Computed properties of Li3WO3H3 (R3)

Li3WO3H3 was built from Li3MoO3F3 (R3) by replacing F by H, then replacing Mo by W.

PBEsol: plane-wave DFT (VASP), gave the structure
HSE06: hybrid DFT (VASP), relaxed for itself
MACE-MPA-0: machine-learned potential, relaxed for itself

Computing times, on virtual CPUs of a shared Intel Xeon server
Method | k-points | One run
PBEsol (VASP) | 6×6×6 | not given
r2SCAN (Quantum ESPRESSO) | 6×6×6 | 4.8 min on 4 CPUs
TASK (VASP) | 6×6×6 | not given
DD-RSH-CAM (VASP) | 3×3×3 | not given
HSE06 (VASP) | 3×3×3 | not given
RPA@r2SCAN (VASP) | n/a | not given
MACE-MPA-0 | n/a | under 1 s on 1 CPU
One run is the wall time to compute the 10-atom cell from scratch, at fixed geometry with those k-points, plus any analysis of its bands, orbitals and charges, which differs between methods. One run of DD-RSH-CAM (VASP) leaves out the run for its permittivity. Semilocal runs correct the energies, forces and stresses of HSE06 (VASP) for a coarse k-mesh, and a single run's time leaves them out. The RPA's time for a cell covers about twenty starts of its program, on the primitive cell and several k-meshes, which count as one run.

Spin-orbit coupling is left out of the properties listed below, though the crystal holds W. The HSE06 k-mesh is coarse, which can put its gap about 0.05 eV off.

The crystal is trigonal (R3). Its primitive cell in JSON:
{"lattice_angstrom": [[2.5757, 1.4871, 4.3139], [-2.5757, 1.4871, 4.3139], [0.0, -2.9742, 4.3139]], "species": ["Li", "Li", "Li", "O", "O", "O", "H", "H", "H", "W"], "fractional": [[0.9852, 0.9852, 0.9852], [0.7988, 0.7988, 0.7988], [0.5065, 0.5065, 0.5065], [0.5685, 0.9123, 0.1969], [0.9123, 0.1969, 0.5685], [0.1969, 0.5685, 0.9123], [0.3815, 0.141, 0.6244], [0.141, 0.6244, 0.3815], [0.6244, 0.3815, 0.141], [0.2773, 0.2773, 0.2773]]}

Property | PBEsol | HSE06 | MACE-MPA-0
Band gap (eV) | 3.43 | 4.88 | n/a
Formation energy (eV/atom) | −1.311 | −1.296 | n/a
Volume per atom (Å³) | 9.91 | 10.09 | 10.65
Mean static permittivity | 10.2 | n/a | n/a
Bulk modulus (GPa) | 49 | n/a | 51
Long-wavelength refractive index | 1.94 | n/a | n/a

In PBEsol the gap is nearly direct; the valence edge is mainly O p and H s; the conduction edge is mainly W d and O p.

At 0 K, PBEsol finds no imaginary vibration at the zone centre. The RPA's numerical error is about 5 meV per atom in a crystal with a clear gap and 15 in one without, or at times three times that, so it doesn't resolve smaller differences. In RPA@r2SCAN (VASP), at the PBEsol geometry and so with some strain energy, this crystal's formation energy from the elements is −1.327 eV/atom.